Relaxed structures from a DFT study of Mo on Mg's site in MgF2 (P42/mnm)

They can include metastable forms and reference structures, such as a clean host or a free molecule. Learned potentials proposed many of the starting structures, and made any amorphous part.

A periodic cell (F52Mg25Mo, charge +4), relaxed in r2SCAN:
78
Lattice="9.2388 0 -3.0447 0 4.6194 -9.1341 4.6194 9.2388 0" pbc="T T T"
F 8.692 5.174 -10.996
Mg 6.828 7.132 -10.674
F 10.204 8.282 -10.701
F 8.375 10.089 -10.571
F 10.06 12.909 -10.612
Mg 11.401 11.47 -10.53
F 10.594 6.012 -9.18
F 6.107 6.079 -9.198
F 7.957 7.732 -9.201
F 12.407 12.542 -9.186
Mg 4.721 4.769 -9.136
F 1.485 5.678 -9.142
F 3.163 7.754 -9.137
Mg 9.35 9.105 -9.111
Mg 4.42 9.227 -9.149
F 5.629 11.243 -9.145
F 7.233 12.767 -9.134
Mo 5.115 13.324 -9.145
F 10.614 10.595 -9.041
Mg 9.183 4.67 -8.918
F 5.445 3.689 -7.654
F 5.575 8.476 -7.744
F 8.366 10.078 -7.686
F 12.949 10.229 -7.711
F 3.69 5.539 -7.646
Mg 6.957 7.008 -7.623
F 10.185 8.291 -7.558
F 3.657 10.186 -7.621
Mg 11.527 11.579 -7.576
F 8.255 5.519 -7.506
Mg 2.4 6.985 -7.509
F 0.986 3.617 -7.371
Mg 7.122 11.422 -7.435
F 10.599 5.965 -6.156
F 5.984 6.09 -6.162
F 3.241 3.249 -6.059
Mg 4.623 4.677 -6.094
F 7.858 7.882 -6.106
Mg 9.292 9.22 -6.055
Mg 4.644 9.257 -6.141
F 6.044 10.636 -6.082
F 7.857 3.14 -6.011
Mg 9.205 4.577 -6.024
F 3.242 7.879 -6.049
F 10.712 10.601 -6.024
Mg 11.39 6.843 -4.668
F 5.504 3.801 -4.557
F 3.691 5.58 -4.603
Mg 2.316 6.926 -4.557
Mg 6.935 6.944 -4.647
F 5.539 8.35 -4.625
F 8.362 10.182 -4.572
Mg 2.316 2.311 -4.539
Mg 6.796 2.42 -4.527
F 0.872 3.663 -4.517
F 10.172 3.666 -4.525
F 8.341 5.529 -4.514
F 10.211 8.352 -4.501
F 13.288 9.801 -4.241
Mg 4.559 9.284 -3.262
F 3.255 3.254 -3.076
Mg 4.564 4.718 -3.083
F 6.01 6.053 -3.092
F 7.867 7.856 -3.092
F 1.373 1.376 -2.991
F 6.065 1.415 -2.985
F 7.873 3.179 -3.044
Mg 9.273 4.593 -3.042
F 10.658 6.062 -3.021
F 12.741 7.773 -3.035
F 3.221 7.873 -2.982
Mg 9.239 9.274 -3.049
F 5.612 8.254 -1.772
Mg 7.097 6.796 -1.728
Mg 2.383 2.38 -1.624
F 3.706 0.93 -1.511
F 5.534 3.933 -1.483
F 3.628 5.57 -1.523

A periodic cell (F52Mg25Mo, charge +2, atomic moments summing to 1.9 μB), relaxed in r2SCAN:
78
Lattice="9.2388 0 -3.0447 0 4.6194 -9.1341 4.6194 9.2388 0" pbc="T T T"
F 8.353 5.502 -10.692
F 10.18 8.285 -10.668
F 10.158 12.935 -10.667
Mg 6.834 7.016 -10.65
F 8.37 10.084 -10.634
Mg 11.464 11.468 -10.584
F 6.04 6.013 -9.159
F 10.629 6.009 -9.176
F 7.862 7.783 -9.158
F 12.45 12.483 -9.172
Mo 0 4.618 -9.129
Mg 4.64 4.619 -9.136
F 1.379 5.988 -9.138
F 3.214 7.835 -9.142
Mg 9.27 9.164 -9.112
Mg 4.608 9.268 -9.142
F 10.622 10.603 -9.084
F 5.994 10.705 -9.143
F 7.806 12.483 -9.149
Mg 9.261 4.595 -8.987
F 5.533 8.345 -7.653
F 12.957 10.193 -7.671
F 0.916 3.71 -7.581
F 5.519 3.708 -7.614
F 3.7 5.538 -7.639
F 8.313 5.511 -7.577
Mg 6.927 6.931 -7.601
Mg 2.414 6.997 -7.551
F 10.164 8.293 -7.588
F 8.349 10.098 -7.624
F 3.696 10.173 -7.633
Mg 7.019 11.488 -7.608
Mg 11.535 11.56 -7.597
F 3.214 3.233 -6.107
F 7.831 3.201 -6.063
Mg 4.612 4.638 -6.099
F 6.009 6.03 -6.094
F 10.619 5.983 -6.13
F 7.854 7.828 -6.085
Mg 9.251 9.219 -6.079
Mg 4.65 9.262 -6.132
F 10.649 10.624 -6.071
F 6.033 10.656 -6.115
Mg 9.213 4.596 -6.047
F 3.244 7.875 -6.049
Mg 2.328 2.297 -4.581
Mg 6.845 2.37 -4.57
F 5.514 3.759 -4.554
F 3.7 5.565 -4.59
Mg 2.312 6.929 -4.567
Mg 6.936 6.926 -4.578
Mg 11.449 6.861 -4.627
F 5.55 8.346 -4.602
F 8.344 10.15 -4.564
F 12.95 10.146 -4.596
F 0.905 3.665 -4.508
F 10.166 3.684 -4.545
F 8.33 5.513 -4.525
F 10.163 8.32 -4.539
Mg 4.601 9.263 -3.194
F 3.241 3.255 -3.095
Mg 4.593 4.693 -3.066
F 1.413 1.374 -3.005
F 6.056 1.374 -3.03
F 7.869 3.153 -3.035
Mg 9.255 4.59 -3.036
F 10.649 6.022 -3.036
F 6 6.075 -3.02
F 3.235 7.848 -3.002
F 7.822 7.845 -3.019
F 12.483 7.87 -3.041
Mg 9.223 9.238 -3.042
Mg 2.4 2.391 -1.594
F 3.704 0.922 -1.511
F 5.493 3.773 -1.544
F 3.683 5.573 -1.51
Mg 7.029 6.84 -1.529
F 5.509 8.355 -1.487

A periodic cell (F52Mg25Mo, atomic moments summing to 1.9 μB), relaxed in r2SCAN:
78
Lattice="9.2388 0 -3.0447 0 4.6194 -9.1341 4.6194 9.2388 0" pbc="T T T"
Mg 6.908 6.939 -10.645
F 10.155 8.324 -10.644
F 8.334 10.134 -10.648
Mg 11.507 11.512 -10.629
F 10.144 12.942 -10.646
F 8.285 5.566 -10.465
Mo 0.003 4.62 -9.132
Mg 4.613 4.628 -9.132
Mg 9.237 4.618 -9.054
F 5.985 6.043 -9.12
F 10.65 6.03 -9.127
F 1.485 6.095 -9.136
F 3.246 7.866 -9.136
F 7.816 7.859 -9.12
Mg 9.232 9.221 -9.123
Mg 4.631 9.261 -9.143
F 10.621 10.623 -9.115
F 6.026 10.653 -9.138
F 12.441 12.45 -9.126
F 7.84 12.463 -9.136
F 12.95 10.159 -7.654
F 5.524 3.714 -7.619
F 3.71 5.536 -7.603
F 8.322 5.533 -7.568
Mg 6.923 6.932 -7.607
Mg 2.351 6.966 -7.588
F 5.532 8.34 -7.623
F 10.148 8.321 -7.605
F 8.329 10.139 -7.611
F 3.706 10.154 -7.617
Mg 6.952 11.542 -7.607
Mg 11.539 11.55 -7.605
F 0.952 3.671 -7.418
F 3.254 3.204 -6.08
F 7.813 3.241 -6.094
Mg 4.627 4.62 -6.091
Mg 9.228 4.606 -6.065
F 6.019 6.021 -6.088
F 10.629 6.001 -6.104
F 7.844 7.837 -6.09
F 3.234 7.856 -6.075
Mg 9.237 9.237 -6.088
Mg 4.634 9.251 -6.113
F 6.05 10.616 -6.084
F 10.609 10.653 -6.098
F 12.911 10.186 -4.76
Mg 2.325 2.308 -4.573
Mg 6.911 2.316 -4.571
F 5.534 3.718 -4.567
F 10.156 3.703 -4.561
F 3.715 5.536 -4.573
F 8.331 5.518 -4.556
Mg 2.312 6.928 -4.567
Mg 6.94 6.926 -4.571
Mg 11.511 6.891 -4.59
F 5.541 8.324 -4.61
F 10.153 8.322 -4.576
F 8.339 10.143 -4.559
F 0.913 3.698 -4.524
F 1.422 1.407 -3.052
F 3.243 3.234 -3.063
Mg 4.631 4.636 -3.055
F 6.047 5.999 -3.058
F 3.213 7.827 -3.051
F 7.878 7.815 -3.058
Mg 4.626 9.239 -3.125
F 6.022 1.395 -3.042
F 7.837 3.204 -3.04
Mg 9.232 4.596 -3.035
F 10.617 5.992 -3.042
F 12.378 7.763 -3.043
Mg 9.249 9.229 -3.046
F 5.577 8.291 -1.713
F 3.718 0.915 -1.532
Mg 2.356 2.346 -1.55
F 5.528 3.724 -1.531
F 3.708 5.534 -1.535
Mg 6.954 6.919 -1.532

A periodic cell (F52Mg25Mo, charge -2, atomic moments summing to 3.6 μB), relaxed in r2SCAN:
78
Lattice="9.2388 0 -3.0447 0 4.6194 -9.1341 4.6194 9.2388 0" pbc="T T T"
Mg 6.95 6.779 -10.717
F 8.348 10.108 -10.678
Mg 11.565 11.517 -10.729
F 10.16 8.288 -10.648
F 9.871 12.606 -10.562
F 8.66 5.919 -10.334
F 1.502 6.007 -9.189
Mg 9.247 9.201 -9.152
Mg 4.606 4.559 -9.148
Mg 9.306 4.623 -9.111
F 6.024 5.965 -9.114
F 3.25 7.823 -9.137
F 7.765 7.926 -9.111
Mg 4.627 9.235 -9.149
F 6.065 10.598 -9.139
F 10.69 10.554 -9.133
F 7.793 12.444 -9.094
F 12.444 12.492 -9.126
Mg 6.956 6.92 -7.652
F 12.993 10.148 -7.665
Mg 11.566 11.533 -7.663
F 5.518 3.682 -7.629
F 3.734 5.511 -7.633
F 8.393 5.556 -7.582
Mg 2.258 6.838 -7.635
F 5.544 8.302 -7.623
F 10.158 8.284 -7.629
F 3.709 10.056 -7.577
F 8.367 10.132 -7.625
Mg 6.955 11.508 -7.589
F 1.098 3.675 -7.354
F 7.811 3.306 -6.198
F 10.617 10.653 -6.16
Mg 9.283 4.609 -6.097
Mg 4.622 4.651 -6.125
F 6.03 6.05 -6.131
F 10.684 5.997 -6.084
F 3.245 7.792 -6.11
F 7.859 7.812 -6.117
Mg 4.637 9.183 -6.106
Mg 9.256 9.212 -6.104
F 6.074 10.553 -6.081
F 3.334 3.146 -6.046
F 1.565 5.937 -5.996
F 8.345 1.141 -4.888
Mg 6.914 2.394 -4.669
F 5.649 3.877 -4.686
Mg 2.363 2.255 -4.575
F 10.156 3.654 -4.606
F 8.34 5.487 -4.581
Mg 2.367 6.908 -4.555
Mg 6.966 6.912 -4.577
F 5.548 8.289 -4.59
F 10.151 8.287 -4.624
F 8.31 10.043 -4.6
F 0.945 3.656 -4.531
F 3.769 5.508 -4.546
Mg 11.629 6.88 -4.534
F 5.648 1.828 -3.315
F 1.486 1.338 -3.079
F 3.249 3.184 -3.07
F 7.828 3.181 -3.08
Mg 4.715 4.517 -3.067
Mg 9.243 4.53 -3.057
F 10.621 5.884 -3.086
F 3.26 7.842 -3.128
F 7.868 7.836 -3.084
Mo 13.239 8.76 -3.12
Mg 4.66 9.242 -3.076
F 6.081 5.977 -3.049
Mg 9.435 9.233 -3.029
F 6.844 0.226 -2.265
F 3.739 5.403 -1.612
F 5.556 8.252 -1.602
F 3.808 0.888 -1.547
Mg 2.35 2.254 -1.528
F 5.591 3.674 -1.49
Mg 6.991 6.921 -1.534

A periodic cell (F52Mg25Mo, charge -4, atomic moments summing to 1.8 μB), relaxed in r2SCAN:
78
Lattice="9.2388 0 -3.0447 0 4.6194 -9.1341 4.6194 9.2388 0" pbc="T T T"
Mg 6.89 6.966 -10.654
F 10.248 8.379 -10.743
F 8.436 10.103 -10.694
F 8.096 5.501 -10.589
Mg 11.89 11.667 -10.641
F 10.207 12.855 -10.588
Mg 4.655 4.546 -9.172
Mg 9.323 4.596 -9.214
F 6.008 5.994 -9.162
F 1.418 6.099 -9.203
F 9.975 6.549 -9.151
F 3.229 7.854 -9.211
Mg 9.299 9.171 -9.152
F 6.18 10.373 -9.227
F 7.952 12.364 -9.178
F 7.75 7.884 -9.136
Mg 4.541 9.31 -9.093
F 10.664 10.612 -9.104
F 7.763 3.283 -8.868
Mo 4.556 13.344 -8.87
F 3.841 5.633 -7.816
F 8.319 10.103 -7.692
Mg 6.563 11.755 -7.695
Mg 6.862 6.874 -7.643
F 5.449 8.248 -7.617
F 10.19 8.384 -7.553
F 12.933 10.105 -7.59
Mg 11.455 11.5 -7.553
F 5.459 3.702 -7.537
F 8.289 5.519 -7.539
Mg 2.175 6.694 -7.532
F 3.58 9.913 -7.472
F 7.633 7.876 -6.162
Mg 9.098 9.242 -6.161
F 3.321 2.947 -6.107
F 7.759 3.241 -6.071
Mg 9.226 4.557 -6.126
Mg 4.398 4.668 -6.071
F 10.691 5.888 -6.141
F 5.979 5.976 -6.085
F 3.184 7.728 -6.082
F 12.372 7.877 -6.133
Mg 4.591 9.117 -6.042
F 6.015 10.483 -6.046
F 10.582 10.593 -6.023
F 2.505 5.224 -5.898
F 9.727 7.95 -4.877
F 8.406 1.094 -4.739
Mg 2.331 2.221 -4.604
F 5.492 3.71 -4.599
F 10.165 3.677 -4.625
F 8.357 5.492 -4.608
Mg 2.262 6.789 -4.631
Mg 6.947 6.884 -4.565
Mg 11.517 7.004 -4.592
Mg 6.921 2.298 -4.546
F 0.891 3.603 -4.522
F 5.512 8.252 -4.516
F 8.364 10.057 -4.515
F 4.032 5.783 -4.305
F 11.47 8.677 -3.602
F 1.462 1.328 -3.071
F 3.235 3.208 -3.095
Mg 9.334 4.619 -3.083
F 10.684 6.047 -3.091
Mg 9.51 9.061 -3.134
F 5.879 1.6 -3.034
F 7.841 3.259 -3.037
Mg 4.687 4.59 -3.003
F 6.221 5.864 -3.015
F 7.915 7.766 -3.043
Mg 4.599 9.21 -2.998
F 5.579 8.141 -1.704
F 3.775 0.823 -1.599
F 3.698 5.53 -1.568
Mg 2.375 2.25 -1.54
F 5.472 3.68 -1.483
Mg 7.019 6.852 -1.495

A periodic cell (F52Mg25Mo, charge -4, atomic moments summing to 3.7 μB), relaxed in r2SCAN:
78
Lattice="9.2388 0 -3.0447 0 4.6194 -9.1341 4.6194 9.2388 0" pbc="T T T"
F 10.225 8.39 -10.764
F 8.427 10.11 -10.677
F 8.186 5.649 -10.551
Mg 6.888 6.99 -10.648
Mg 11.752 11.553 -10.625
F 10.174 12.848 -10.581
Mg 4.645 4.574 -9.171
Mg 9.3 4.63 -9.217
F 1.477 6.03 -9.167
F 6.008 6 -9.166
F 3.204 7.868 -9.194
Mg 9.292 9.145 -9.153
F 6.224 10.375 -9.232
F 7.929 12.389 -9.164
F 10.033 6.595 -9.129
F 7.742 7.911 -9.112
Mg 4.489 9.415 -9.091
F 10.614 10.623 -9.091
F 7.733 3.283 -8.914
Mo 4.592 13.009 -8.824
F 3.859 5.661 -7.798
F 8.306 10.12 -7.674
F 8.284 5.528 -7.55
Mg 2.215 6.777 -7.557
Mg 6.855 6.891 -7.644
F 5.451 8.284 -7.631
F 12.917 10.119 -7.615
Mg 11.453 11.521 -7.561
Mg 6.765 11.586 -7.632
F 5.446 3.711 -7.549
F 10.191 8.415 -7.543
F 3.492 9.837 -7.406
F 7.671 7.869 -6.154
F 3.369 2.92 -6.078
F 7.749 3.258 -6.09
Mg 9.218 4.561 -6.131
Mg 4.397 4.681 -6.073
F 10.662 5.903 -6.144
F 5.978 5.991 -6.09
F 3.21 7.698 -6.056
F 12.382 7.869 -6.121
Mg 9.114 9.255 -6.142
Mg 4.597 9.109 -6.043
F 6.054 10.449 -6.029
F 10.575 10.616 -6.033
F 2.473 5.169 -5.932
F 9.815 8.023 -4.851
F 8.384 1.105 -4.766
Mg 2.327 2.235 -4.586
Mg 6.923 2.31 -4.555
F 5.496 3.71 -4.609
F 10.138 3.666 -4.614
F 8.343 5.5 -4.627
Mg 2.258 6.777 -4.629
Mg 6.936 6.891 -4.565
Mg 11.54 6.976 -4.569
F 0.873 3.608 -4.527
F 5.509 8.255 -4.542
F 8.357 10.055 -4.503
F 4.005 5.747 -4.332
F 11.561 8.633 -3.507
F 1.437 1.368 -3.081
F 3.234 3.191 -3.092
Mg 9.283 4.623 -3.092
F 10.611 6.05 -3.089
F 7.964 7.738 -3.072
Mg 9.512 9.072 -3.125
F 5.895 1.583 -3.043
F 7.797 3.298 -3.049
Mg 4.689 4.566 -3.018
F 6.207 5.864 -3.025
Mg 4.583 9.248 -3.033
F 5.692 8.235 -1.869
F 3.775 0.831 -1.604
F 3.636 5.461 -1.644
Mg 2.349 2.24 -1.526
F 5.459 3.695 -1.469
Mg 7.021 6.874 -1.521

A periodic cell (F52Mg25Mo, charge -3, atomic moments summing to 1 μB), relaxed in r2SCAN:
78
Lattice="9.2388 0 -3.0447 0 4.6194 -9.1341 4.6194 9.2388 0" pbc="T T T"
F 10.202 8.283 -10.759
Mg 6.871 6.923 -10.671
F 8.406 10.053 -10.671
F 10.174 12.932 -10.696
Mg 11.593 11.537 -10.629
F 8.036 5.461 -10.542
F 1.45 6.176 -9.321
F 3.268 7.879 -9.28
Mg 4.639 4.58 -9.166
Mg 9.284 4.597 -9.239
F 5.95 6.033 -9.16
F 6.082 10.484 -9.203
F 10.63 10.574 -9.155
F 8.013 12.337 -9.202
F 7.705 7.866 -9.149
Mg 9.296 9.062 -9.127
Mg 4.617 9.212 -9.12
F 9.925 6.601 -8.989
F 12.34 12.434 -9.035
Mo 4.818 13.702 -8.907
F 3.794 5.615 -7.794
F 8.32 10.025 -7.686
Mg 6.562 11.883 -7.703
F 5.487 3.728 -7.573
F 8.195 5.435 -7.576
Mg 6.881 6.88 -7.63
F 5.487 8.275 -7.586
F 3.667 10.082 -7.613
F 12.896 10.104 -7.605
Mg 11.453 11.514 -7.589
Mg 2.017 6.464 -7.464
F 10.275 8.44 -7.475
F 3.31 2.979 -6.153
F 7.788 3.193 -6.085
Mg 9.183 4.583 -6.141
Mg 4.395 4.69 -6.076
F 5.968 5.997 -6.1
F 10.617 5.971 -6.119
F 3.145 7.775 -6.131
F 7.816 7.778 -6.092
Mg 4.544 9.169 -6.089
Mg 9.153 9.268 -6.121
F 5.952 10.557 -6.097
F 10.543 10.671 -6.057
F 2.499 5.25 -5.803
Mg 2.267 2.274 -4.66
F 10.155 3.725 -4.655
F 12.881 10.169 -4.689
Mg 6.894 2.297 -4.58
F 5.487 3.715 -4.592
F 8.318 5.481 -4.597
Mg 2.293 6.848 -4.613
Mg 6.884 6.864 -4.565
Mg 11.518 6.898 -4.611
F 5.516 8.3 -4.563
F 10.11 8.308 -4.613
F 0.837 3.633 -4.545
F 8.265 10.079 -4.546
F 4.078 5.849 -4.304
F 3.229 3.259 -3.165
F 1.412 1.402 -3.087
F 5.949 1.412 -3.087
F 7.813 3.198 -3.063
Mg 9.274 4.558 -3.076
F 10.608 5.993 -3.079
F 7.903 7.75 -3.087
F 12.334 7.738 -3.079
Mg 9.242 9.184 -3.077
Mg 4.687 4.625 -3.019
F 6.208 5.881 -2.984
F 3.181 7.85 -3.02
Mg 4.608 9.224 -3.018
F 5.671 8.245 -1.707
F 3.725 0.879 -1.598
Mg 2.388 2.368 -1.608
F 5.496 3.661 -1.551
F 3.723 5.529 -1.53
Mg 7.028 6.848 -1.487

A periodic cell (F52Mg25Mo, charge -3, atomic moments summing to 2.7 μB), relaxed in r2SCAN:
78
Lattice="9.2388 0 -3.0447 0 4.6194 -9.1341 4.6194 9.2388 0" pbc="T T T"
Mg 6.948 6.813 -10.704
F 8.358 10.108 -10.682
Mg 11.692 11.568 -10.741
F 10.162 8.285 -10.645
F 9.964 12.68 -10.571
F 8.605 5.955 -10.261
Mg 4.623 4.55 -9.156
Mg 9.283 4.592 -9.152
F 1.472 6.013 -9.182
Mg 9.259 9.217 -9.154
F 6.022 5.968 -9.118
F 3.251 7.804 -9.147
F 7.752 7.969 -9.096
Mg 4.592 9.272 -9.141
F 6.092 10.573 -9.137
F 10.683 10.574 -9.124
F 7.843 12.406 -9.104
F 7.835 3.256 -9.004
Mg 6.957 6.919 -7.66
F 5.515 3.679 -7.618
F 3.729 5.495 -7.648
F 8.396 5.564 -7.571
Mg 2.258 6.831 -7.642
F 5.541 8.297 -7.621
F 10.142 8.275 -7.64
F 8.371 10.13 -7.617
F 12.995 10.127 -7.644
Mg 6.959 11.5 -7.595
Mg 11.561 11.509 -7.628
F 3.659 9.959 -7.53
F 1.22 3.729 -7.315
F 7.8 3.312 -6.176
Mg 4.616 4.645 -6.133
Mg 9.285 4.607 -6.101
F 10.684 6 -6.072
F 6.013 6.069 -6.136
F 3.257 7.737 -6.113
F 7.842 7.807 -6.123
Mg 4.636 9.149 -6.076
Mg 9.242 9.2 -6.106
F 6.059 10.548 -6.093
F 10.598 10.647 -6.136
F 3.378 3.1 -6.026
F 1.537 5.939 -6.017
F 8.339 1.18 -4.881
F 5.697 3.932 -4.716
Mg 2.34 2.24 -4.578
Mg 6.896 2.388 -4.637
F 10.145 3.646 -4.603
F 3.743 5.456 -4.558
F 8.338 5.484 -4.585
Mg 2.337 6.865 -4.571
Mg 6.973 6.91 -4.565
F 5.574 8.292 -4.567
F 10.105 8.272 -4.646
F 8.27 10.013 -4.603
F 0.947 3.661 -4.533
Mg 11.707 6.952 -4.528
F 5.493 1.965 -3.355
F 3.276 7.827 -3.256
Mo 13.218 8.69 -3.156
F 1.461 1.33 -3.078
F 3.199 3.178 -3.068
F 7.816 3.206 -3.065
Mg 4.716 4.459 -3.075
Mg 9.265 4.548 -3.061
F 10.639 5.89 -3.088
F 7.907 7.804 -3.072
F 6.078 5.958 -3.048
Mg 4.632 9.208 -3.01
Mg 9.484 9.257 -3.043
F 6.849 0.405 -2.455
F 3.722 5.352 -1.646
F 5.625 8.265 -1.589
F 3.798 0.875 -1.549
Mg 2.329 2.235 -1.53
F 5.592 3.682 -1.46
Mg 6.991 6.91 -1.536

A periodic cell (F52Mg25Mo, charge -1, atomic moments summing to 1 μB), relaxed in r2SCAN:
78
Lattice="9.2388 0 -3.0447 0 4.6194 -9.1341 4.6194 9.2388 0" pbc="T T T"
Mg 6.893 6.904 -10.651
F 10.136 8.313 -10.645
F 8.344 10.145 -10.65
Mg 11.489 11.494 -10.584
F 10.108 12.925 -10.614
F 8.08 5.428 -10.398
F 1.557 6.131 -9.25
F 6.06 10.603 -9.162
Mg 4.587 4.637 -9.129
Mg 9.206 4.597 -9.096
F 10.627 6.016 -9.108
F 5.923 6.076 -9.087
F 7.811 7.841 -9.131
F 3.256 7.884 -9.141
Mg 9.212 9.211 -9.127
Mg 4.627 9.262 -9.13
F 10.602 10.597 -9.08
F 7.864 12.437 -9.108
F 12.408 12.408 -9.061
F 5.51 3.713 -7.612
F 3.69 5.525 -7.591
F 8.329 5.551 -7.575
Mg 2.284 6.908 -7.635
Mg 6.919 6.928 -7.61
F 5.541 8.342 -7.61
F 10.139 8.318 -7.605
F 3.696 10.125 -7.589
F 8.322 10.129 -7.604
F 12.941 10.136 -7.642
Mg 6.91 11.526 -7.618
Mg 11.531 11.537 -7.574
F 5.446 12.729 -7.354
F 3.244 3.208 -6.104
F 7.785 3.302 -6.11
Mg 4.622 4.622 -6.093
Mg 9.245 4.631 -6.082
F 6.016 6.024 -6.086
F 10.652 6.032 -6.075
F 3.211 7.826 -6.103
F 7.847 7.833 -6.092
Mg 4.618 9.226 -6.096
Mg 9.24 9.236 -6.085
F 6.078 10.556 -6.068
F 10.618 10.65 -6.075
F 8.414 1.128 -4.825
Mg 2.332 2.32 -4.604
Mg 6.952 2.332 -4.56
F 5.541 3.729 -4.574
F 10.168 3.733 -4.589
F 3.723 5.54 -4.573
F 8.322 5.516 -4.568
Mg 2.312 6.929 -4.566
Mg 6.944 6.929 -4.567
F 5.533 8.306 -4.603
F 10.173 8.332 -4.586
F 8.352 10.145 -4.567
F 0.922 3.721 -4.536
Mg 11.579 6.949 -4.543
F 1.455 1.449 -3.117
F 5.998 1.421 -3.071
F 3.26 3.26 -3.097
Mg 4.651 4.646 -3.051
F 3.236 7.842 -3.07
F 7.941 7.781 -3.091
Mg 4.658 9.261 -3.082
F 7.803 3.255 -3.016
Mg 9.236 4.595 -3.048
F 6.052 6.015 -3.047
F 10.608 5.973 -3.037
Mg 9.276 9.22 -3.049
F 12.307 7.727 -2.926
F 5.781 8.426 -1.781
F 3.755 0.933 -1.564
Mg 2.373 2.362 -1.593
F 5.519 3.712 -1.529
F 3.727 5.544 -1.533
Mg 6.97 6.953 -1.527
Mo 0.007 0.003 -0.005

A periodic cell (F52Mg25Mo, charge +1, atomic moments summing to 2.8 μB), relaxed in r2SCAN:
78
Lattice="9.2388 0 -3.0447 0 4.6194 -9.1341 4.6194 9.2388 0" pbc="T T T"
F 10.172 8.313 -10.653
F 10.148 12.938 -10.652
F 8.325 5.537 -10.581
Mg 6.886 6.972 -10.641
F 8.346 10.115 -10.642
Mg 11.494 11.499 -10.619
F 10.646 6.019 -9.151
Mg 4.63 4.628 -9.133
F 6.022 6.027 -9.135
F 1.46 6.064 -9.136
F 7.848 7.824 -9.135
F 3.244 7.858 -9.138
Mg 9.258 9.201 -9.121
Mg 4.627 9.268 -9.143
F 10.63 10.621 -9.105
F 6.007 10.695 -9.137
F 7.815 12.484 -9.139
F 12.456 12.468 -9.149
Mg 9.246 4.62 -9.024
F 5.525 3.71 -7.614
F 3.713 5.541 -7.618
F 8.321 5.526 -7.572
Mg 6.929 6.937 -7.602
Mg 2.38 6.981 -7.581
F 10.162 8.312 -7.6
F 5.543 8.351 -7.636
F 8.347 10.126 -7.617
F 3.708 10.165 -7.622
F 12.961 10.174 -7.649
Mg 6.991 11.514 -7.604
Mg 11.545 11.557 -7.606
F 0.927 3.703 -7.537
F 3.228 3.227 -6.094
F 7.835 3.215 -6.079
Mg 4.622 4.634 -6.094
Mg 9.232 4.606 -6.057
F 6.019 6.027 -6.09
F 10.631 6 -6.111
F 7.854 7.836 -6.086
F 3.243 7.863 -6.066
Mg 9.252 9.229 -6.084
Mg 4.643 9.257 -6.12
F 6.038 10.649 -6.099
F 10.645 10.636 -6.084
Mg 2.33 2.306 -4.57
Mg 6.882 2.349 -4.574
F 5.526 3.737 -4.561
F 10.167 3.698 -4.556
F 3.712 5.55 -4.578
Mg 2.318 6.932 -4.566
Mg 6.944 6.926 -4.575
Mg 11.495 6.882 -4.597
F 5.552 8.337 -4.605
F 10.161 8.322 -4.559
F 8.349 10.153 -4.564
F 12.944 10.161 -4.642
F 0.914 3.69 -4.527
F 8.33 5.512 -4.542
Mg 4.629 9.243 -3.151
F 3.244 3.242 -3.071
Mg 4.616 4.663 -3.057
F 1.418 1.396 -3.029
F 6.06 1.378 -3.038
F 7.867 3.168 -3.04
Mg 9.247 4.595 -3.035
F 6.026 6.038 -3.042
F 10.631 6.005 -3.04
F 3.228 7.845 -3.027
F 7.852 7.836 -3.043
F 12.414 7.799 -3.04
Mg 9.244 9.236 -3.044
Mg 2.379 2.363 -1.558
F 5.55 8.324 -1.598
F 3.727 0.925 -1.525
F 5.528 3.748 -1.536
F 3.701 5.549 -1.524
Mg 6.988 6.891 -1.536
Mo 0.01 0.003 -0.005

A periodic cell (F52Mg25Mo, charge +3, atomic moments summing to 0.9 μB), relaxed in r2SCAN:
78
Lattice="9.2388 0 -3.0447 0 4.6194 -9.1341 4.6194 9.2388 0" pbc="T T T"
F 8.36 5.49 -10.717
F 10.197 8.259 -10.674
F 10.168 12.933 -10.676
Mg 6.796 7.045 -10.645
F 8.394 10.058 -10.617
Mg 11.41 11.429 -10.539
F 6.04 6.013 -9.163
F 10.626 5.994 -9.208
F 7.871 7.751 -9.165
Mg 4.601 9.285 -9.153
F 7.812 12.484 -9.156
F 12.458 12.489 -9.199
Mg 4.654 4.617 -9.14
F 1.314 5.927 -9.138
F 3.203 7.832 -9.148
Mg 9.284 9.117 -9.102
F 5.992 10.724 -9.146
F 10.616 10.577 -9.036
Mg 9.24 4.615 -8.932
F 0.887 3.744 -7.676
F 3.674 5.535 -7.663
F 5.524 8.356 -7.672
F 3.691 10.202 -7.65
F 12.977 10.214 -7.678
F 5.522 3.705 -7.609
Mg 6.919 6.936 -7.596
F 10.17 8.27 -7.57
F 8.37 10.055 -7.62
Mg 7.081 11.445 -7.63
Mg 11.537 11.56 -7.578
F 8.282 5.494 -7.537
Mg 2.469 7.04 -7.518
F 10.611 5.949 -6.163
Mg 4.664 9.286 -6.152
F 6.022 10.699 -6.153
F 3.188 3.254 -6.137
Mg 4.6 4.655 -6.112
F 5.995 6.042 -6.096
F 7.869 7.815 -6.082
Mg 9.263 9.203 -6.066
F 7.84 3.16 -6.025
Mg 9.199 4.572 -6.025
F 3.253 7.909 -6.014
F 10.674 10.603 -6.041
Mg 11.396 6.819 -4.659
Mg 2.326 2.298 -4.6
F 5.493 3.803 -4.559
F 3.693 5.588 -4.608
Mg 2.312 6.929 -4.567
Mg 6.944 6.922 -4.582
F 5.581 8.364 -4.641
F 8.34 10.151 -4.569
Mg 6.782 2.412 -4.548
F 0.886 3.643 -4.498
F 10.173 3.655 -4.527
F 8.339 5.502 -4.506
F 10.188 8.323 -4.515
F 12.975 10.114 -4.503
Mg 4.623 9.242 -3.245
F 3.248 3.281 -3.143
Mg 4.58 4.741 -3.077
F 1.405 1.369 -2.979
F 6.05 1.375 -3.022
F 7.871 3.133 -3.032
Mg 9.262 4.573 -3.025
F 10.66 6.026 -3.03
F 5.993 6.106 -3.014
F 7.823 7.844 -3.015
F 3.237 7.862 -2.971
F 12.548 7.93 -3.04
Mg 9.209 9.241 -3.038
Mg 2.454 2.429 -1.64
F 5.469 3.8 -1.561
F 3.694 0.924 -1.502
F 3.666 5.598 -1.504
Mg 7.066 6.813 -1.533
F 5.504 8.367 -1.462
Mo 4.619 9.236 -0.004
